Tetragonal NaS4I from first principles

NaS4I was built from NaO4I (I41/a) by replacing O by S.

r2SCAN: meta-GGA DFT (VASP), gave the structure
PBEsol: plane-wave DFT (VASP), relaxed for itself
MACE-MPA-0: machine-learned potential, relaxed for itself
LAK: meta-GGA DFT (VASP), relaxed for itself

Computing times, on virtual CPUs of a shared server
Method | k-points | One run
r2SCAN (VASP) | 5×5×5 | not given
r2SCAN (GPAW) | 5×5×5 | 30 min on 8 CPUs
PBEsol (VASP) | 5×5×5 | not given
LAK (VASP) | 5×5×5 | not given
HSEsol (VASP) | 3×3×3 | not given
MACE-MPA-0 | n/a | under 1 s on 1 CPU
One run is the wall time to compute the 12-atom cell from scratch, at fixed geometry with those k-points, plus any analysis of its bands, orbitals and charges, which differs between methods.

An atom moved by 1.1 Å as the cell relaxed, so its bonds may not be those that it was built with. The cell's proportions changed by 42% as it relaxed. A machine-learned potential finds that this structure, once disturbed, distorts and gains at least 160 meV per atom. The formation energy's elemental references include the I2 molecule and the S8 molecule.

The crystal is tetragonal (I41/amd). Its primitive cell in extended XYZ format, in Å:
12
Lattice="0 -6.1798 0 -6.1798 0 0 3.0899 -3.0899 -9.2246" pbc="T T T"
S -1.545 -2.125 -2.306
S 0.965 -4.635 -6.918
S -0.965 -7.725 -6.918
S -4.635 -4.055 -2.306
S -4.635 -2.125 -2.306
S 0.965 -7.725 -6.918
S -0.965 -4.635 -6.918
S -1.545 -4.055 -2.306
Na 0 -3.09 -4.612
Na -3.09 -3.09 0
I -3.09 -6.18 -4.612
I 0 0 0

Na has 8 S at 2.94 Å.

Property | r2SCAN | PBEsol | MACE-MPA-0 | LAK
Formation energy (eV/atom) | −0.156 | −0.146 | −0.121 | −0.163
Volume per atom (Å³) | 29.36 | 27.64 | 28.66 | 30.39
Highest TO phonon at Γ (cm⁻¹) | n/a | 631 | 600 | n/a

It has no band gap in r2SCAN.

At 0 K, PBEsol finds it unstable, with imaginary vibration at the zone centre (down to 126i cm⁻¹).